Computed properties of SnGe3Se4 (Cm)

This crystal was modelled from SnGe3Se4 (Pm; itself made from GeSe by substitution) by rearranging the Ge and Sn atoms into a pattern of space group Cm.

VASP relaxed the cell in rev-vdW-DF2, with PBE PAW potentials (Ge_d, Se, Sn_d), a 500 eV cutoff, Gaussian smearing of 0.02 eV.

Computing times, on virtual CPUs of a shared server
Method | k-points | One run
rev-vdW-DF2 (VASP) | 5×5×5 | 3.5 min on 16 CPUs
One run is the wall time to compute the 16-atom cell from scratch, at fixed geometry with those k-points, plus any analysis of its bands, orbitals and charges, which differs between methods.

In rev-vdW-DF2, the valence edge lies off the points of symmetry and was only roughly located, which at times puts the hole mass 10% or more off.

data_SnGe3Se4
_symmetry_space_group_name_H-M 'Cm'
_symmetry_Int_Tables_number 8
_cell_length_a 8.887
_cell_length_b 7.917
_cell_length_c 11.995
_cell_angle_alpha 90
_cell_angle_beta 111.68
_cell_angle_gamma 90
loop_
_atom_site_label
_atom_site_fract_x
_atom_site_fract_y
_atom_site_fract_z
Ge1 0.1272 0.2515 0.8725
Ge2 0.2467 0.2504 0.3727
Ge3 0.7485 0 0.6224
Sn1 0.2568 0 0.6055
Se1 0.9258 0 0.8505
Se2 0.4259 0 0.8574
Se3 0.0822 0.256 0.146
Se4 0.0657 0.2579 0.6457
Se5 0.9281 0 0.3554
Se6 0.431 0 0.3528
Ge4 0.3773 0 0.1241
Sn2 0.8491 0 0.1042

Sn has 6 Se at 2.81 to 3.36 Å; Ge has 3 Se at 2.57 to 2.64 Å.

Property | rev-vdW-DF2
Band gap (eV) | 0.69
Formation energy (eV/atom) | −0.302
Volume per atom (Å³) | 24.51
Harmonic-mean electron mass (m_e) | 0.225
Harmonic-mean hole mass (m_e) | 0.40

In rev-vdW-DF2 the gap is indirect; the valence edge is mainly Se p; the conduction edge is mainly Ge p and Sn p.